Relaxed structures: KIrS2

In KIrS2, one S atom in 14 (site 1 of 2) was replaced by As, Se or Sb. All runs used one cell of 28 atoms, in which the atoms and the lattice relaxed.

KIrS2 (R3m), relaxed in SG4 (VASP):
{"group": "R3m", "cell": {"a": 3.684, "c": 20.142}, "sites": [["Ir", "3a", 0, 0, 0.1704], ["K", "3a", 0, 0, 0.9997], ["S", "3a", 0, 0, 0.5573], ["S", "3a", 0, 0, 0.7821]]}

KIrS2 (R3m), relaxed in r2SCAN+D3(BJ) (our DFT code):
{"group": "R3m", "cell": {"a": 3.676, "c": 20.3}, "sites": [["Ir", "3a", 0, 0, 0.1702], ["K", "3a", 0, 0, 0.0001], ["S", "3a", 0, 0, 0.5586], ["S", "3a", 0, 0, 0.7804]]}

KIrS2 (R3m), relaxed in rev-vdW-DF2 (CP2K):
{"group": "R3m", "cell": {"a": 3.706, "c": 20.353}, "sites": [["Ir", "3a", 0, 0, 0.1702], ["K", "3a", 0, 0, 0.0001], ["S", "3a", 0, 0, 0.5584], ["S", "3a", 0, 0, 0.7807]]}

As substituting for S (site 1 of 2) in KIrS2 (R3m), 1 in 14, relaxed in r2SCAN (our DFT code):
{"group": "R3", "cell": {"a": 9.816, "c": 20.539}, "sites": [["As", "3a", 0, 0, 0.1289], ["Ir", "3a", 0, 0, 0.7401], ["Ir", "9b", 0.0465, 0.2378, 0.4082], ["Ir", "9b", 0.1402, 0.7151, 0.7431], ["K", "3a", 0, 0, 0.57], ["K", "9b", 0.0449, 0.2443, 0.2392], ["K", "9b", 0.1403, 0.7125, 0.5723], ["S", "3a", 0, 0, 0.3527], ["S", "9b", 0.0464, 0.2351, 0.7955], ["S", "9b", 0.0475, 0.2357, 0.0211], ["S", "9b", 0.1425, 0.7122, 0.129], ["S", "9b", 0.1511, 0.7221, 0.3496]]}

As substituting for S (site 1 of 2) in KIrS2 (R3m), 1 in 14, relaxed in PBEsol (our DFT code):
{"group": "R3", "cell": {"a": 9.795, "c": 20.16}, "sites": [["As", "3a", 0, 0, 0.2987], ["Ir", "3a", 0, 0, 0.6881], ["Ir", "9b", 0.0485, 0.8064, 0.3523], ["Ir", "9b", 0.1419, 0.429, 0.6869], ["K", "3a", 0, 0, 0.8591], ["K", "9b", 0.0453, 0.8067, 0.5237], ["K", "9b", 0.1336, 0.4214, 0.8564], ["S", "3a", 0, 0, 0.075], ["S", "9b", 0.0454, 0.8091, 0.9669], ["S", "9b", 0.0549, 0.8172, 0.7446], ["S", "9b", 0.1445, 0.4314, 0.3003], ["S", "9b", 0.1455, 0.4316, 0.0732]]}

As substituting for S (site 1 of 2) in KIrS2 (R3m), 1 in 14, relaxed in SG4 (VASP):
{"group": "R3", "cell": {"a": 9.792, "c": 20.196}, "sites": [["As", "3a", 0, 0, 0.701], ["Ir", "3a", 0, 0, 0.3118], ["Ir", "9b", 0.0462, 0.2377, 0.9798], ["Ir", "9b", 0.1395, 0.7153, 0.3143], ["K", "3a", 0, 0, 0.141], ["K", "9b", 0.0455, 0.245, 0.8102], ["K", "9b", 0.1399, 0.7119, 0.143], ["S", "3a", 0, 0, 0.9252], ["S", "9b", 0.0463, 0.2351, 0.3661], ["S", "9b", 0.0472, 0.2351, 0.5937], ["S", "9b", 0.1425, 0.712, 0.6995], ["S", "9b", 0.1504, 0.7214, 0.9223]]}

As substituting for S (site 1 of 2) in KIrS2 (R3m), 1 in 14, relaxed in r2SCAN+D3(BJ) (our DFT code):
{"group": "R3", "cell": {"a": 9.771, "c": 20.34}, "sites": [["As", "3a", 0, 0, 0.299], ["Ir", "3a", 0, 0, 0.6884], ["Ir", "9b", 0.0485, 0.8067, 0.352], ["Ir", "9b", 0.1421, 0.4289, 0.687], ["K", "3a", 0, 0, 0.8586], ["K", "9b", 0.0458, 0.807, 0.523], ["K", "9b", 0.1337, 0.4223, 0.8562], ["S", "3a", 0, 0, 0.0766], ["S", "9b", 0.0456, 0.8092, 0.9657], ["S", "9b", 0.0553, 0.8175, 0.7462], ["S", "9b", 0.1446, 0.4317, 0.2991], ["S", "9b", 0.1452, 0.4311, 0.0747]]}

As substituting for S (site 1 of 2) in KIrS2 (R3m), 1 in 14, relaxed in rev-vdW-DF2 (CP2K):
{"group": "R3", "cell": {"a": 9.85, "c": 20.415}, "sites": [["As", "3a", 0, 0, 0.2972], ["Ir", "3a", 0, 0, 0.6885], ["Ir", "9b", 0.0485, 0.8064, 0.3524], ["Ir", "9b", 0.142, 0.4289, 0.6871], ["K", "3a", 0, 0, 0.8587], ["K", "9b", 0.0455, 0.8066, 0.5232], ["K", "9b", 0.1332, 0.4215, 0.856], ["S", "3a", 0, 0, 0.0763], ["S", "9b", 0.0454, 0.8091, 0.9661], ["S", "9b", 0.0549, 0.8171, 0.7459], ["S", "9b", 0.1447, 0.4317, 0.2995], ["S", "9b", 0.1455, 0.4315, 0.0744]]}

Se substituting for S (site 1 of 2) in KIrS2 (R3m), 1 in 14, relaxed in r2SCAN (our DFT code):
{"group": "R3", "cell": {"a": 9.799, "c": 20.589}, "sites": [["Ir", "3a", 0, 0, 0.6877], ["Ir", "9b", 0.0484, 0.8067, 0.3543], ["Ir", "9b", 0.1423, 0.4288, 0.6874], ["K", "3a", 0, 0, 0.8579], ["K", "9b", 0.0458, 0.8082, 0.5239], ["K", "9b", 0.136, 0.421, 0.8545], ["S", "3a", 0, 0, 0.0763], ["S", "9b", 0.0463, 0.8092, 0.9667], ["S", "9b", 0.0488, 0.8112, 0.7434], ["S", "9b", 0.1435, 0.4296, 0.2999], ["S", "9b", 0.1437, 0.4297, 0.0758], ["Se", "3a", 0, 0, 0.2945]]}

Se substituting for S (site 1 of 2) in KIrS2 (R3m), 1 in 14, relaxed in PBEsol (our DFT code):
{"group": "R3", "cell": {"a": 9.782, "c": 20.199}, "sites": [["Ir", "3a", 0, 0, 0.3125], ["Ir", "9b", 0.0468, 0.2379, 0.9795], ["Ir", "9b", 0.1399, 0.715, 0.3126], ["K", "3a", 0, 0, 0.1415], ["K", "9b", 0.0483, 0.246, 0.8117], ["K", "9b", 0.1414, 0.7123, 0.1421], ["S", "3a", 0, 0, 0.9246], ["S", "9b", 0.0473, 0.237, 0.3662], ["S", "9b", 0.0473, 0.2369, 0.5917], ["S", "9b", 0.1425, 0.7129, 0.6995], ["S", "9b", 0.1447, 0.7157, 0.924], ["Se", "3a", 0, 0, 0.7053]]}

Se substituting for S (site 1 of 2) in KIrS2 (R3m), 1 in 14, relaxed in SG4 (VASP):
{"group": "R3", "cell": {"a": 9.778, "c": 20.239}, "sites": [["Ir", "3a", 0, 0, 0.3125], ["Ir", "9b", 0.0468, 0.2379, 0.9795], ["Ir", "9b", 0.1399, 0.715, 0.3125], ["K", "3a", 0, 0, 0.1415], ["K", "9b", 0.0482, 0.2458, 0.8117], ["K", "9b", 0.1414, 0.7123, 0.1422], ["S", "3a", 0, 0, 0.9249], ["S", "9b", 0.0473, 0.2371, 0.3659], ["S", "9b", 0.0473, 0.2369, 0.592], ["S", "9b", 0.1425, 0.713, 0.6992], ["S", "9b", 0.1448, 0.7158, 0.9243], ["Se", "3a", 0, 0, 0.705]]}

Se substituting for S (site 1 of 2) in KIrS2 (R3m), 1 in 14, relaxed in r2SCAN+D3(BJ) (our DFT code):
{"group": "R3", "cell": {"a": 9.755, "c": 20.393}, "sites": [["Ir", "3a", 0, 0, 0.6876], ["Ir", "9b", 0.0484, 0.8067, 0.3542], ["Ir", "9b", 0.1423, 0.4288, 0.6873], ["K", "3a", 0, 0, 0.8579], ["K", "9b", 0.0457, 0.8079, 0.524], ["K", "9b", 0.1353, 0.4203, 0.8548], ["S", "3a", 0, 0, 0.077], ["S", "9b", 0.0463, 0.8093, 0.9661], ["S", "9b", 0.0488, 0.8112, 0.744], ["S", "9b", 0.1435, 0.4297, 0.2993], ["S", "9b", 0.1438, 0.4298, 0.0763], ["Se", "3a", 0, 0, 0.2938]]}

Se substituting for S (site 1 of 2) in KIrS2 (R3m), 1 in 14, relaxed in rev-vdW-DF2 (CP2K):
{"group": "R3", "cell": {"a": 9.837, "c": 20.45}, "sites": [["Ir", "3a", 0, 0, 0.3123], ["Ir", "9b", 0.0468, 0.2379, 0.9793], ["Ir", "9b", 0.1398, 0.7151, 0.3124], ["K", "3a", 0, 0, 0.142], ["K", "9b", 0.0483, 0.2464, 0.8121], ["K", "9b", 0.1413, 0.7122, 0.1426], ["S", "3a", 0, 0, 0.9233], ["S", "9b", 0.0471, 0.2369, 0.367], ["S", "9b", 0.0473, 0.2368, 0.5906], ["S", "9b", 0.1426, 0.7128, 0.7003], ["S", "9b", 0.1446, 0.7155, 0.9229], ["Se", "3a", 0, 0, 0.7065]]}

Sb substituting for S (site 1 of 2) in KIrS2 (R3m), 1 in 14, relaxed in r2SCAN (our DFT code):
{"group": "R3", "cell": {"a": 9.864, "c": 20.704}, "sites": [["Ir", "3a", 0, 0, 0.6896], ["Ir", "9b", 0.0496, 0.8027, 0.353], ["Ir", "9b", 0.1412, 0.4293, 0.6878], ["K", "3a", 0, 0, 0.8599], ["K", "9b", 0.0415, 0.803, 0.5233], ["K", "9b", 0.1199, 0.4091, 0.8528], ["S", "3a", 0, 0, 0.076], ["S", "9b", 0.0431, 0.8086, 0.9678], ["S", "9b", 0.0575, 0.8205, 0.7466], ["S", "9b", 0.146, 0.4337, 0.3011], ["S", "9b", 0.1471, 0.4334, 0.0732], ["Sb", "3a", 0, 0, 0.292]]}

Sb substituting for S (site 1 of 2) in KIrS2 (R3m), 1 in 14, relaxed in PBEsol (our DFT code):
{"group": "R3", "cell": {"a": 9.838, "c": 20.335}, "sites": [["Ir", "3a", 0, 0, 0.3108], ["Ir", "9b", 0.045, 0.2373, 0.9791], ["Ir", "9b", 0.136, 0.7162, 0.3132], ["K", "3a", 0, 0, 0.1395], ["K", "9b", 0.0451, 0.2592, 0.8136], ["K", "9b", 0.1359, 0.7074, 0.1425], ["S", "3a", 0, 0, 0.925], ["S", "9b", 0.046, 0.2335, 0.3649], ["S", "9b", 0.0468, 0.2328, 0.5942], ["S", "9b", 0.1418, 0.7098, 0.6981], ["S", "9b", 0.1532, 0.7235, 0.9212], ["Sb", "3a", 0, 0, 0.7097]]}

Sb substituting for S (site 1 of 2) in KIrS2 (R3m), 1 in 14, relaxed in SG4 (VASP):
{"group": "R3", "cell": {"a": 9.835, "c": 20.372}, "sites": [["Ir", "3a", 0, 0, 0.3108], ["Ir", "9b", 0.0449, 0.2373, 0.979], ["Ir", "9b", 0.1357, 0.7163, 0.3132], ["K", "3a", 0, 0, 0.1397], ["K", "9b", 0.045, 0.2584, 0.8137], ["K", "9b", 0.1357, 0.7073, 0.1425], ["S", "3a", 0, 0, 0.9252], ["S", "9b", 0.0457, 0.2334, 0.3647], ["S", "9b", 0.0468, 0.2328, 0.5945], ["S", "9b", 0.142, 0.7098, 0.698], ["S", "9b", 0.1531, 0.7235, 0.9214], ["Sb", "3a", 0, 0, 0.7089]]}

Sb substituting for S (site 1 of 2) in KIrS2 (R3m), 1 in 14, relaxed in r2SCAN+D3(BJ) (our DFT code):
{"group": "R3", "cell": {"a": 9.819, "c": 20.493}, "sites": [["Ir", "3a", 0, 0, 0.3105], ["Ir", "9b", 0.0452, 0.2373, 0.9789], ["Ir", "9b", 0.1359, 0.7164, 0.3139], ["K", "3a", 0, 0, 0.1402], ["K", "9b", 0.0443, 0.2588, 0.8135], ["K", "9b", 0.1364, 0.708, 0.1433], ["S", "3a", 0, 0, 0.9231], ["S", "9b", 0.0453, 0.2328, 0.3662], ["S", "9b", 0.047, 0.2331, 0.5929], ["S", "9b", 0.1422, 0.7098, 0.6995], ["S", "9b", 0.1535, 0.7238, 0.9195], ["Sb", "3a", 0, 0, 0.7089]]}

Sb substituting for S (site 1 of 2) in KIrS2 (R3m), 1 in 14, relaxed in rev-vdW-DF2 (CP2K):
{"group": "R3", "cell": {"a": 9.896, "c": 20.601}, "sites": [["Ir", "3a", 0, 0, 0.5467], ["Ir", "9b", 0.0497, 0.8027, 0.2107], ["Ir", "9b", 0.1412, 0.4293, 0.5451], ["K", "3a", 0, 0, 0.7172], ["K", "9b", 0.0406, 0.8024, 0.3808], ["K", "9b", 0.1181, 0.4065, 0.7097], ["S", "3a", 0, 0, 0.9336], ["S", "9b", 0.0431, 0.8086, 0.8249], ["S", "9b", 0.0562, 0.8194, 0.6038], ["S", "9b", 0.1458, 0.4335, 0.1581], ["S", "9b", 0.1474, 0.4339, 0.9307], ["Sb", "3a", 0, 0, 0.1455]]}
